Crystal record: VP3O9 (Cc)

The starting structure is Materials Project mp-20435.

Method
VASP relaxed the atoms and the lattice in PBE+U, with PBE PAW potentials (O, P, V_pv), a 520 eV cutoff, Gaussian smearing of 0.05 eV, U = 3.25 eV on V d and 4×4×3 k-points along the computed cell's own vectors. r2SCAN was run once at that geometry, with no U, from the same starting spins. The spins are collinear and spin–orbit coupling is left out, so no moment has an orbital part. An atom's moment is the part within a sphere round it, so the atoms' moments needn't add up to the cell's. In a test, such moments on V to Ni lay typically 0.2 to 0.4 μB from measured ordered moments. In a test, a search of spin orders like the one below ended with antiparallel spins for three in four known antiferromagnets, and with parallel ones for seven in eight ferromagnets.

Computing times, on virtual CPUs of a shared Intel Xeon server
Method | k-points | Work | Runs | Total CPU time
PBE+U (VASP) | 4×4×3 | 1 cell of 26 atoms, relaxed | 3 | 2.1 h
r2SCAN (VASP) | 4×4×3 | 1 cell of 26 atoms, fixed geometry | 1 | 84 min
A total includes any relaxation, mostly from another method's geometry, and further runs for band edges, spin states, other properties or references, whose cells and meshes can differ.

The PBE+U formation energy is against the pure elements, each relaxed by the same method but with no U on V. It includes the fitted corrections of Wang et al. (2021) that the Materials Project uses: −0.687 eV for each O and −1.700 eV for each V. In a test on known compounds, such values lay typically 0.05 eV per atom from measured enthalpies, and over 0.18 in one case of ten. It doesn't show whether the crystal is stable against other compounds.

Structure
The crystal is monoclinic (Cc). Its 26-atom cell in JSON:
{"lattice_angstrom": [[6.7385, -3.2814, 0.0011], [6.7385, 3.2814, 0.0011], [-5.7663, 0.0, 7.7257]], "species": ["O", "O", "O", "O", "O", "O", "O", "O", "O", "O", "O", "O", "O", "O", "O", "O", "O", "O", "P", "P", "P", "P", "P", "P", "V", "V"], "fractional": [[0.5877, 0.6664, 0.2058], [0.6664, 0.5877, 0.7058], [0.5314, 0.4322, 0.8857], [0.4322, 0.5314, 0.3857], [0.2516, 0.8967, 0.5973], [0.8967, 0.2516, 0.0973], [0.3228, 0.3797, 0.0627], [0.3797, 0.3228, 0.5627], [0.1953, 0.7504, 0.7502], [0.7504, 0.1953, 0.2502], [0.9179, 0.8565, 0.9993], [0.8565, 0.9179, 0.4993], [0.1793, 0.0119, 0.2994], [0.0119, 0.1793, 0.7994], [0.4426, 0.1302, 0.2324], [0.1302, 0.4426, 0.7324], [0.591, 0.8354, 0.557], [0.8354, 0.591, 0.057], [0.7088, 0.5065, 0.069], [0.5065, 0.7088, 0.569], [0.9461, 0.0602, 0.1578], [0.0602, 0.9461, 0.6578], [0.4747, 0.3004, 0.2213], [0.3004, 0.4747, 0.7213], [0.5074, 0.9867, 0.395], [0.9867, 0.5074, 0.895]]}

Spin moments in μB, in the same order of atoms:
PBE+U: 0.00 0.00 0.00 0.00 0.00 0.00 0.00 0.00 0.00 0.00 0.00 0.00 0.00 0.00 0.00 0.00 0.00 0.00 0.00 0.00 0.00 0.00 0.00 0.00 1.89 1.89
r2SCAN: 0.00 0.00 0.00 0.00 0.00 0.00 0.00 0.00 0.00 0.00 0.00 0.00 0.00 0.00 0.00 0.00 0.00 0.00 0.01 0.01 0.00 0.00 0.00 0.00 1.85 1.85

Results
Property | Method and value
Net spin moment of the 26-atom cell | PBE+U gives 4.00 μB, r2SCAN gives 4.00 μB
Formation energy | PBE+U gives −2.661 eV/atom
Volume | PBE+U gives 13.14 Å³ per atom

In PBE+U the state given has parallel spins, and a gap at the computed k-points. Its spins started with sizes of 3 μB on V. The crystal was first relaxed from a start with parallel spins, and one other pattern of signs was then tried at that geometry. The first state is the one given. The other had antiparallel spins that cancel, and lay 1 meV per atom of V above it. So small a difference leaves the true order open. The relaxation kept the symmetry of the atoms and their starting spins. Any distortions of under 0.02 Å were then averaged out.